Trigonal Pb3Hg3Sb2WO14 from first principles

This crystal was built from Pb3Zn3P2WO14 (P321) by replacing P by Sb, then replacing Zn by Hg.

How was it computed?
The geometry is from PBE (GPAW, 800 eV cutoff) under symmetry constraints. Single-point runs followed with the hybrid HSE06@PBE (GPAW). Values from the machine-learned potential CHGNet 0.3.0 follow a separate relaxation.

Computing times, on virtual CPUs of a shared server
Method | k-points | One run
PBE (GPAW) | 4×4×6 | 15 min on 8 CPUs
r2SCAN (VASP) | 4×4×6 | not given
HSE06@PBE (GPAW) | 2×2×3 | 10 min on 8 CPUs
CHGNet 0.3.0 | n/a | under 1 s on 1 CPU
One run is the wall time to compute the 23-atom cell from scratch, at fixed geometry with those k-points, plus any analysis of its bands, orbitals and charges, which differs between methods.

A machine-learned potential finds that this structure, once disturbed, distorts and gains at least 13 meV per atom. The HSE06@PBE k-mesh misses a band edge, which was reached by a step of 0.08 eV along the PBE bands. Spin-orbit coupling is left out of the properties listed below, though the crystal holds Hg, Pb, Sb and W.

Where are the atoms?
The crystal is trigonal, P321 (No. 150), with a = 9.288 Å, c = 5.753 Å. Its sites are O 6g (0.1974, 0.1189, 0.191), 2d (2/3, 1/3, 0.227), 6g (0.2258, 0.4491, 0.314); Sb 2d (1/3, 2/3, 0.448); Hg 3f (0, 0.2476, 1/2); W 1a (0, 0, 0); Pb 3e (0, 0.6331, 0). Hg has 4 O at 2.26 Å; Sb has 4 O at 1.87 to 1.91 Å; Pb has 4 O at 2.32 to 2.56 Å.

What is known of its stability?
At 0 K, CHGNet 0.3.0 finds it unstable, with imaginary vibration at the zone centre (down to 53i cm⁻¹).

What does the calculation predict?
Band gap (eV): PBE gives 1.84, HSE06@PBE gives 2.99
Formation energy (eV/atom): PBE gives −1.092
Volume per atom (Å³): PBE gives 18.69, CHGNet 0.3.0 gives 18.11

In PBE the gap is direct; the valence edge is mainly O p; the conduction edge is mainly Hg s, W d and O p.